Relaxed structures: BaNiO3

In BaNiO3, every Ni atom was replaced by Pd or Pt. Each began in the structure of BaNiO3, and the atoms and the lattice relaxed within its symmetry.

BaNiO3 (P63/mmc), relaxed in vdW-DF3-opt2 (Quantum ESPRESSO):
{"group": "P6_3/mmc", "cell": {"a": 5.638, "c": 4.806}, "sites": [["Ba", "2c", "1/3", "2/3", 0.25], ["Ni", "2a", 0, 0, 0], ["O", "6h", 0.1486, 0.2972, 0.75]]}

BaNiO3 (P63/mmc), relaxed in TPSS (VASP):
{"group": "P6_3/mmc", "cell": {"a": 5.644, "c": 4.823}, "sites": [["Ba", "2c", "1/3", "2/3", 0.25], ["Ni", "2a", 0, 0, 0], ["O", "6h", 0.1488, 0.2977, 0.75]]}

BaNiO3 (P63/mmc), relaxed in WC (SIESTA):
{"group": "P6_3/mmc", "cell": {"a": 5.603, "c": 4.798}, "sites": [["Ba", "2c", "1/3", "2/3", 0.25], ["Ni", "2a", 0, 0, 0], ["O", "6h", 0.1491, 0.2982, 0.75]]}

BaPdO3 (P63/mmc), unstable to distortion according to a learned potential, relaxed in HSE06 (our DFT code):
{"group": "P6_3/mmc", "cell": {"a": 5.706, "c": 5.243}, "sites": [["Ba", "2c", "1/3", "2/3", 0.25], ["O", "6h", 0.152, 0.3041, 0.75], ["Pd", "2a", 0, 0, 0]]}

BaPdO3 (P63/mmc), unstable to distortion according to a learned potential, relaxed in vdW-DF3-opt2 (Quantum ESPRESSO):
{"group": "P6_3/mmc", "cell": {"a": 5.687, "c": 5.298}, "sites": [["Ba", "2c", "1/3", "2/3", 0.25], ["O", "6h", 0.1567, 0.3134, 0.75], ["Pd", "2a", 0, 0, 0]]}

BaPdO3 (P63/mmc), unstable to distortion according to a learned potential, relaxed in TPSS (VASP):
{"group": "P6_3/mmc", "cell": {"a": 5.702, "c": 5.308}, "sites": [["Ba", "2c", "1/3", "2/3", 0.25], ["O", "6h", 0.1556, 0.3112, 0.75], ["Pd", "2a", 0, 0, 0]]}

BaPdO3 (P63/mmc), unstable to distortion according to a learned potential, relaxed in WC (SIESTA):
{"group": "P6_3/mmc", "cell": {"a": 5.653, "c": 5.271}, "sites": [["Ba", "2c", "1/3", "2/3", 0.25], ["O", "6h", 0.1562, 0.3123, 0.75], ["Pd", "2a", 0, 0, 0]]}

BaPtO3 (P63/mmc), unstable to distortion according to a learned potential, relaxed in HSE06 (our DFT code):
{"group": "P6_3/mmc", "cell": {"a": 5.681, "c": 5.466}, "sites": [["Ba", "2c", "1/3", "2/3", 0.25], ["O", "6h", 0.1507, 0.3014, 0.75], ["Pt", "2a", 0, 0, 0]]}

BaPtO3 (P63/mmc), unstable to distortion according to a learned potential, relaxed in PBEsol (our DFT code):
{"group": "P6_3/mmc", "cell": {"a": 5.603, "c": 5.513}, "sites": [["Ba", "2c", "1/3", "2/3", 0.25], ["O", "6h", 0.1533, 0.3065, 0.75], ["Pt", "2a", 0, 0, 0]]}

BaPtO3 (P63/mmc), unstable to distortion according to a learned potential, relaxed in vdW-DF3-opt2 (Quantum ESPRESSO):
{"group": "P6_3/mmc", "cell": {"a": 5.655, "c": 5.515}, "sites": [["Ba", "2c", "1/3", "2/3", 0.25], ["O", "6h", 0.1544, 0.3088, 0.75], ["Pt", "2a", 0, 0, 0]]}

BaPtO3 (P63/mmc), unstable to distortion according to a learned potential, relaxed in TPSS (VASP):
{"group": "P6_3/mmc", "cell": {"a": 5.676, "c": 5.555}, "sites": [["Ba", "2c", "1/3", "2/3", 0.25], ["O", "6h", 0.1535, 0.3071, 0.75], ["Pt", "2a", 0, 0, 0]]}

BaPtO3 (P63/mmc), unstable to distortion according to a learned potential, relaxed in WC (SIESTA):
{"group": "P6_3/mmc", "cell": {"a": 5.634, "c": 5.513}, "sites": [["Ba", "2c", "1/3", "2/3", 0.25], ["O", "6h", 0.154, 0.3079, 0.75], ["Pt", "2a", 0, 0, 0]]}

BaPtO3 (P63/mmc), held on the lattice of BaNiO3, relaxed in HSE06 (our DFT code):
{"group": "P6_3/mmc", "cell": {"a": 5.645, "c": 4.774}, "sites": [["Ba", "2c", "1/3", "2/3", 0.25], ["O", "6h", 0.1628, 0.3256, 0.75], ["Pt", "2a", 0, 0, 0]]}

BaPtO3 (P63/mmc), held on the lattice of BaNiO3, relaxed in PBEsol (our DFT code):
{"group": "P6_3/mmc", "cell": {"a": 5.585, "c": 4.778}, "sites": [["Ba", "2c", "1/3", "2/3", 0.25], ["O", "6h", 0.1664, 0.3328, 0.75], ["Pt", "2a", 0, 0, 0]]}

BaPtO3 (P63/mmc), held on the lattice of BaNiO3, relaxed in r2SCAN (our DFT code):
{"group": "P6_3/mmc", "cell": {"a": 5.649, "c": 4.779}, "sites": [["Ba", "2c", "1/3", "2/3", 0.25], ["O", "6h", 0.1649, 0.3298, 0.75], ["Pt", "2a", 0, 0, 0]]}

BaPtO3 (P63/mmc), held on the lattice of BaNiO3, relaxed in vdW-DF3-opt2 (Quantum ESPRESSO):
{"group": "P6_3/mmc", "cell": {"a": 5.638, "c": 4.806}, "sites": [["Ba", "2c", "1/3", "2/3", 0.25], ["O", "6h", 0.1666, 0.3333, 0.75], ["Pt", "2a", 0, 0, 0]]}

BaPtO3 (P63/mmc), held on the lattice of BaNiO3, relaxed in TPSS (VASP):
{"group": "P6_3/mmc", "cell": {"a": 5.644, "c": 4.823}, "sites": [["Ba", "2c", "1/3", "2/3", 0.25], ["O", "6h", 0.1667, 0.3335, 0.75], ["Pt", "2a", 0, 0, 0]]}

BaPtO3 (P63/mmc), held on the lattice of BaNiO3, relaxed in WC (SIESTA):
{"group": "P6_3/mmc", "cell": {"a": 5.603, "c": 4.798}, "sites": [["Ba", "2c", "1/3", "2/3", 0.25], ["O", "6h", 0.1669, 0.3337, 0.75], ["Pt", "2a", 0, 0, 0]]}
